Relaxed structures: Au2ZnAl2

Films of Au2ZnAl2 with (010) faces were cut to different thicknesses. Each has the bulk's composition, and bare surfaces. Indices refer to the conventional cell of the ordered crystal (Pmmn). On the tetragonal axes of the simpler crystal in which Al and Zn aren't told apart, (010) is of the type {100}. The in-plane lattice was held at the bulk's, and all atoms relaxed.

Au2ZnAl2 (Pmmn), relaxed in r2SCAN+D3(BJ):
{"group": "Pmmn", "origin": 2, "cell": {"a": 4.313, "b": 4.325, "c": 9.069}, "sites": [["Al", "2b", 0.25, 0.75, 0.4985], ["Al", "2b", 0.25, 0.75, 0.8185], ["Au", "2a", 0.25, 0.25, 0.3454], ["Au", "2a", 0.25, 0.25, 0.9868], ["Zn", "2b", 0.25, 0.75, 0.1864]]}

The (010) surface of Au2ZnAl2 (Pmmn), 4.3 Å film, relaxed in r2SCAN:
10
Lattice="9.1295 0 0 0 4.3363 0 0 0 15.1698" pbc="T T F"
Zn 1.247 0 6.083
Au 9.039 2.168 6.116
Al 5.004 0 6.913
Al 7.75 0 6.896
Au 6.281 2.168 6.972
Au 2.848 0 8.198
Al 1.379 2.168 8.274
Al 4.125 2.168 8.257
Au 0.09 0 9.054
Zn 7.882 2.168 9.087

The (010) surface of Au2ZnAl2 (Pmmn), 4.3 Å film, relaxed in PBEsol:
10
Lattice="9.0713 0 0 0 4.3272 0 0 0 15.1698" pbc="T T F"
Zn 1.293 0 6.139
Au 8.984 2.164 6.143
Al 4.897 0 6.816
Al 7.675 0 6.886
Au 6.215 2.164 6.902
Au 2.856 0 8.268
Al 1.396 2.164 8.283
Al 4.174 2.164 8.354
Au 0.088 0 9.027
Zn 7.779 2.164 9.031

The (010) surface of Au2ZnAl2 (Pmmn), 4.3 Å film, relaxed in r2SCAN+D3(BJ):
10
Lattice="9.0723 0 0 0 4.312 0 0 0 15.1698" pbc="T T F"
Zn 1.304 0 6.121
Au 9.002 2.156 6.127
Al 4.91 0 6.836
Al 7.682 0 6.873
Au 6.219 2.156 6.91
Au 2.853 0 8.26
Al 1.391 2.156 8.296
Al 4.163 2.156 8.334
Au 0.07 0 9.043
Zn 7.768 2.156 9.049

The (010) surface of Au2ZnAl2 (Pmmn), 6.5 Å film, relaxed in r2SCAN:
15
Lattice="9.1295 0 0 0 4.3363 0 0 0 17.3396" pbc="T T F"
Al 7.665 0 6.195
Au 6.105 2.168 6.366
Au 0.009 2.168 6.608
Al 4.829 0 6.658
Zn 1.429 0 6.78
Au 3.246 0 8.67
Au 8.544 0 8.67
Al 1.721 2.168 8.67
Al 4.62 2.168 8.67
Zn 7.246 2.168 8.67
Zn 1.429 0 10.56
Al 4.829 0 10.681
Au 0.009 2.168 10.732
Au 6.105 2.168 10.974
Al 7.665 0 11.144

The (010) surface of Au2ZnAl2 (Pmmn), 6.5 Å film, relaxed in PBEsol:
15
Lattice="9.0713 0 0 0 4.3272 0 0 0 17.3396" pbc="T T F"
Al 7.555 0 6.386
Zn 1.519 0 6.485
Au 0.006 2.164 6.474
Au 6.013 2.164 6.527
Al 4.648 0 6.634
Au 3.075 0 8.67
Au 8.933 0 8.67
Al 1.576 2.164 8.67
Al 4.525 2.164 8.67
Zn 7.443 2.164 8.67
Al 4.648 0 10.706
Au 6.013 2.164 10.812
Zn 1.519 0 10.855
Au 0.006 2.164 10.866
Al 7.555 0 10.954

The (010) surface of Au2ZnAl2 (Pmmn), 6.5 Å film, relaxed in r2SCAN+D3(BJ):
15
Lattice="9.0723 0 0 0 4.312 0 0 0 17.3396" pbc="T T F"
Al 7.591 0 6.248
Au 6.04 2.156 6.422
Au 0.018 2.156 6.54
Al 4.732 0 6.645
Zn 1.474 0 6.667
Au 3.175 0 8.67
Au 8.644 0 8.67
Al 1.648 2.156 8.67
Al 4.582 2.156 8.67
Zn 7.283 2.156 8.67
Zn 1.474 0 10.673
Al 4.732 0 10.695
Au 0.018 2.156 10.799
Au 6.04 2.156 10.918
Al 7.591 0 11.092

The (010) surface of Au2ZnAl2 (Pmmn), 8.7 Å film, relaxed in r2SCAN:
20
Lattice="9.1295 0 0 0 4.3363 0 0 0 19.5094" pbc="T T F"
Al 7.752 0 6.434
Au 0.02 2.168 6.515
Au 6.245 2.168 6.486
Al 4.978 0 6.634
Zn 1.369 0 6.72
Al 1.859 2.168 8.308
Au 3.298 0 8.493
Al 4.663 2.168 8.622
Zn 7.336 2.168 8.878
Au 8.642 0 8.988
Au 0.488 2.168 10.521
Zn 1.794 0 10.631
Al 4.466 0 10.887
Au 5.832 2.168 11.016
Al 7.271 0 11.201
Zn 7.76 2.168 12.79
Al 4.151 2.168 12.875
Au 2.884 0 13.024
Au 9.11 0 12.995
Al 1.378 2.168 13.076

The (010) surface of Au2ZnAl2 (Pmmn), 8.7 Å film, relaxed in PBEsol:
20
Lattice="9.0713 0 0 0 4.3272 0 0 0 19.5094" pbc="T T F"
Al 7.63 0 6.467
Au 6.114 2.164 6.476
Au 9.045 2.164 6.519
Al 4.807 0 6.576
Zn 1.371 0 6.66
Al 1.755 2.164 8.368
Au 3.218 0 8.54
Al 4.61 2.164 8.635
Zn 7.318 2.164 8.803
Au 8.696 0 8.926
Au 0.375 2.164 10.583
Zn 1.754 0 10.706
Al 4.461 0 10.874
Au 5.853 2.164 10.97
Al 7.316 0 11.141
Zn 7.701 2.164 12.85
Al 4.265 2.164 12.934
Au 0.027 0 12.99
Au 2.958 0 13.033
Al 1.441 2.164 13.042

The (010) surface of Au2ZnAl2 (Pmmn), 8.7 Å film, relaxed in r2SCAN+D3(BJ):
20
Lattice="9.0723 0 0 0 4.312 0 0 0 19.5094" pbc="T T F"
Al 7.656 0 6.446
Au 6.139 2.156 6.479
Au 9.067 2.156 6.509
Al 4.851 0 6.602
Zn 1.375 0 6.683
Al 1.793 2.156 8.341
Au 3.24 0 8.526
Al 4.615 2.156 8.636
Zn 7.296 2.156 8.828
Au 8.643 0 8.951
Au 0.429 2.156 10.558
Zn 1.776 0 10.681
Al 4.457 0 10.873
Au 5.833 2.156 10.983
Al 7.279 0 11.169
Zn 7.697 2.156 12.827
Al 4.221 2.156 12.907
Au 0.006 0 13
Au 2.933 0 13.03
Al 1.416 2.156 13.063
